Relaxed structures: WAlO4

Hydrostatic pressure was applied to WAlO4. The atoms and the lattice relaxed at each pressure.

WAlO4 (Immm), relaxed in r2SCAN (VASP) (doubtful: the cells may differ in a second way, such as a distortion that only some of them made, so their differences needn't come from the stated change):
{"group": "Immm", "cell": {"a": 6.464, "b": 6.519, "c": 11.596}, "sites": [["Al", "4i", 0, 0, 0.2535], ["Al", "4j", 0, 0.5, 0.1238], ["O", "4g", 0, 0.3023, 0], ["O", "4h", 0, 0.2898, 0.5], ["O", "8l", 0, 0.3029, 0.2467], ["O", "8m", 0.1958, 0, 0.1288], ["O", "8m", 0.1971, 0, 0.3751], ["W", "2a", 0, 0, 0], ["W", "2c", 0, 0, 0.5], ["W", "4j", 0, 0.5, 0.3734]]}

WAlO4 (Immm), at 5 GPa, relaxed in r2SCAN (VASP) (doubtful: the cells may differ in a second way, such as a distortion that only some of them made, so their differences needn't come from the stated change):
{"group": "Immm", "cell": {"a": 6.326, "b": 6.524, "c": 11.589}, "sites": [["Al", "4i", 0, 0, 0.2555], ["Al", "4j", 0, 0.5, 0.1274], ["O", "4g", 0, 0.2975, 0], ["O", "4h", 0, 0.2853, 0.5], ["O", "8l", 0, 0.3034, 0.2504], ["O", "8m", 0.1925, 0, 0.1358], ["O", "8m", 0.2006, 0, 0.3763], ["W", "2a", 0, 0, 0], ["W", "2c", 0, 0, 0.5], ["W", "4j", 0, 0.5, 0.3777]]}

WAlO4 (Immm), at 5 GPa, relaxed in PBEsol (GPAW):
{"group": "Immm", "cell": {"a": 6.43, "b": 6.454, "c": 11.545}, "sites": [["Al", "4i", 0, 0, 0.2533], ["Al", "4j", 0, 0.5, 0.1228], ["O", "4g", 0, 0.3023, 0], ["O", "4h", 0, 0.2925, 0.5], ["O", "8l", 0, 0.3015, 0.2465], ["O", "8m", 0.1972, 0, 0.1269], ["O", "8m", 0.1981, 0, 0.375], ["W", "2a", 0, 0, 0], ["W", "2c", 0, 0, 0.5], ["W", "4j", 0, 0.5, 0.3715]]}

WAlO4 (Immm), at 10 GPa, relaxed in r2SCAN (VASP) (doubtful: the cells may differ in a second way, such as a distortion that only some of them made, so their differences needn't come from the stated change):
{"group": "Immm", "cell": {"a": 6.278, "b": 6.319, "c": 11.784}, "sites": [["Al", "4i", 0, 0, 0.247], ["Al", "4j", 0, 0.5, 0.119], ["O", "4e", 0.1885, 0.5, 0.5], ["O", "4f", 0.1942, 0.5, 0], ["O", "8l", 0, 0.1978, 0.3713], ["O", "8l", 0, 0.1984, 0.1263], ["O", "8m", 0.2036, 0.5, 0.2401], ["W", "2a", 0, 0, 0], ["W", "2c", 0, 0, 0.5], ["W", "4j", 0, 0.5, 0.3584]]}

WAlO4 (Immm), at 10 GPa, relaxed in PBEsol (GPAW) (doubtful: the cells may differ in a second way, such as a distortion that only some of them made, so their differences needn't come from the stated change):
{"group": "Immm", "cell": {"a": 6.299, "b": 6.333, "c": 11.725}, "sites": [["Al", "4i", 0, 0, 0.2469], ["Al", "4j", 0, 0.5, 0.1193], ["O", "4e", 0.1911, 0.5, 0.5], ["O", "4f", 0.1955, 0.5, 0], ["O", "8l", 0, 0.1985, 0.3733], ["O", "8l", 0, 0.1986, 0.126], ["O", "8m", 0.2028, 0.5, 0.2419], ["W", "2a", 0, 0, 0], ["W", "2c", 0, 0, 0.5], ["W", "4j", 0, 0.5, 0.3602]]}

WAlO4 (Immm), at 15 GPa, relaxed in r2SCAN (VASP) (doubtful: the cells may differ in a second way, such as a distortion that only some of them made, so their differences needn't come from the stated change):
{"group": "Immm", "cell": {"a": 6.235, "b": 6.278, "c": 11.744}, "sites": [["Al", "4i", 0, 0, 0.2468], ["Al", "4j", 0, 0.5, 0.119], ["O", "4e", 0.1876, 0.5, 0.5], ["O", "4f", 0.1939, 0.5, 0], ["O", "8l", 0, 0.1976, 0.3711], ["O", "8l", 0, 0.199, 0.1266], ["O", "8m", 0.2043, 0.5, 0.2394], ["W", "2a", 0, 0, 0], ["W", "2c", 0, 0, 0.5], ["W", "4j", 0, 0.5, 0.3579]]}

WAlO4 (Immm), at 15 GPa, relaxed in PBEsol (GPAW) (doubtful: the cells may differ in a second way, such as a distortion that only some of them made, so their differences needn't come from the stated change):
{"group": "Immm", "cell": {"a": 6.25, "b": 6.289, "c": 11.694}, "sites": [["Al", "4i", 0, 0, 0.2468], ["Al", "4j", 0, 0.5, 0.1193], ["O", "4e", 0.1894, 0.5, 0.5], ["O", "4f", 0.1951, 0.5, 0], ["O", "8l", 0, 0.1984, 0.373], ["O", "8l", 0, 0.1991, 0.1262], ["O", "8m", 0.2037, 0.5, 0.241], ["W", "2a", 0, 0, 0], ["W", "2c", 0, 0, 0.5], ["W", "4j", 0, 0.5, 0.3593]]}

WAlO4 (Immm), at 20 GPa, relaxed in r2SCAN (VASP) (doubtful: the cells may differ in a second way, such as a distortion that only some of them made, so their differences needn't come from the stated change):
{"group": "Immm", "cell": {"a": 6.197, "b": 6.241, "c": 11.703}, "sites": [["Al", "4i", 0, 0, 0.2467], ["Al", "4j", 0, 0.5, 0.1191], ["O", "4e", 0.187, 0.5, 0.5], ["O", "4f", 0.1935, 0.5, 0], ["O", "8l", 0, 0.1974, 0.3708], ["O", "8l", 0, 0.1995, 0.1269], ["O", "8m", 0.205, 0.5, 0.2388], ["W", "2a", 0, 0, 0], ["W", "2c", 0, 0, 0.5], ["W", "4j", 0, 0.5, 0.3575]]}

WAlO4 (Immm), at 20 GPa, relaxed in PBEsol (GPAW) (doubtful: the cells may differ in a second way, such as a distortion that only some of them made, so their differences needn't come from the stated change):
{"group": "Immm", "cell": {"a": 6.208, "b": 6.249, "c": 11.658}, "sites": [["Al", "4i", 0, 0, 0.2467], ["Al", "4j", 0, 0.5, 0.1193], ["O", "4e", 0.1883, 0.5, 0.5], ["O", "4f", 0.1948, 0.5, 0], ["O", "8l", 0, 0.1982, 0.3728], ["O", "8l", 0, 0.1996, 0.1265], ["O", "8m", 0.2045, 0.5, 0.2403], ["W", "2a", 0, 0, 0], ["W", "2c", 0, 0, 0.5], ["W", "4j", 0, 0.5, 0.3587]]}
